Crystal record: PdSi4 (Ccce)

PdSi4 was modelled from AuSi4 (Aea2; itself made from AuSn4 by substitution) by replacing Au by Cu, then replacing Cu by Pd.

We optimised the atoms and lattice with plane-wave PBEsol, keeping the symmetry. For comparison we relaxed it with the machine-learned potential PET-OMAD-S and r2SCAN.

Computing times, on virtual CPUs of a shared Intel Xeon (Granite Rapids) server
Method | k-points | One run
PBEsol | 6×7×7 | 78 s on 1 CPU
r2SCAN | 6×7×7 | 11 s on 8 CPUs
PET-OMAD-S | n/a | under 1 s on 1 CPU
One run is the wall time to compute the 10-atom cell from scratch, at fixed geometry with those k-points, plus any analysis of its bands, orbitals and charges, which differs between methods.

The density of states is a broadened average over interpolated bands, and can be 20% or more from the value at the Fermi level itself. PBEsol: This metal's shear constants change too much with the k-mesh or smearing to give.

The crystal is orthorhombic (Ccce). Its primitive cell in fractional coordinates:
a, b, c = 5.58, 5.565, 5.565 Å; α, β, γ = 60.34°, 90°, 90°
Si 0.1554 0.4707 0.7851
Si 0.8446 0.7851 0.4707
Si 0.3446 0.9707 0.2851
Si 0.6554 0.2851 0.9707
Si 0.3446 0.0133 0.6989
Si 0.6554 0.6989 0.0133
Si 0.1554 0.5133 0.1989
Si 0.8446 0.1989 0.5133
Pd 0 0.992 0.992
Pd 0.5 0.492 0.492

Method | Formation energy (eV/atom) | Volume per atom (Å³) | Bulk modulus (GPa) | Density of states within 0.4 eV of E_F (states/eV per atom)
PBEsol | −0.098 | 15.02 | 133 | 0.23
PET-OMAD-S | −0.111 | 15.04 | 129 | n/a
r2SCAN | 0.119 | 15.25 | n/a | 0.22

It has no band gap in PBEsol.

At 0 K, PBEsol finds no imaginary vibration at the zone centre.